Crystal record: Sn5Si2C (P3m1)

Sn5Si2C was modelled from Ge5Si2C (P3m1; itself made from Ge by substitution) by replacing Ge by Sn.

Method
The geometry is from PBEsol (Quantum ESPRESSO, 60 Ry cutoff) under symmetry constraints.

Computing times, on virtual CPUs of a shared server
Method | k-points | One run
PBEsol (Quantum ESPRESSO) | 10×10×3 | 2.9 min on 8 CPUs
SCAN (GPAW) | 10×10×3 | not given
One run is the wall time to compute the 8-atom cell from scratch, at fixed geometry with those k-points, plus any analysis of its bands, orbitals and charges, which differs between methods.

A machine-learned potential finds that this structure, once disturbed, distorts and gains at least 275 meV per atom. The density of states is a broadened average over interpolated bands, and can be 20% or more from the value at the Fermi level itself. The formation energy's elemental references include diamond-cubic C.

Properties
Formation energy (eV/atom): PBEsol gives 0.619
Volume per atom (Å³): PBEsol gives 25.97
Density of states at E_F (states/eV per atom): PBEsol gives 0.31

It has no band gap in PBEsol. The tight-binding model GFN1-xTB has no result, as its cell changes shape by over a third as it relaxes. The machine-learned potential MACE-MPA-0 has no result, as its cell changes shape by over a third as it relaxes.

Stability
In PBEsol it is unstable against its elements.

Structure
The crystal is trigonal (P3m1). Its primitive cell in POSCAR format:
Sn5Si2C
1.0
4.1248 0 0
-2.0624 3.5722 0
0 0 14.0987
C Si Sn
1 2 5
Direct
0 0 0.8674
0.3333 0.6667 0.8911
0.3333 0.6667 0.0571
0.3333 0.6667 0.4168
0.3333 0.6667 0.6135
0.6667 0.3333 0.321
0 0 0.7131
0.6667 0.3333 0.12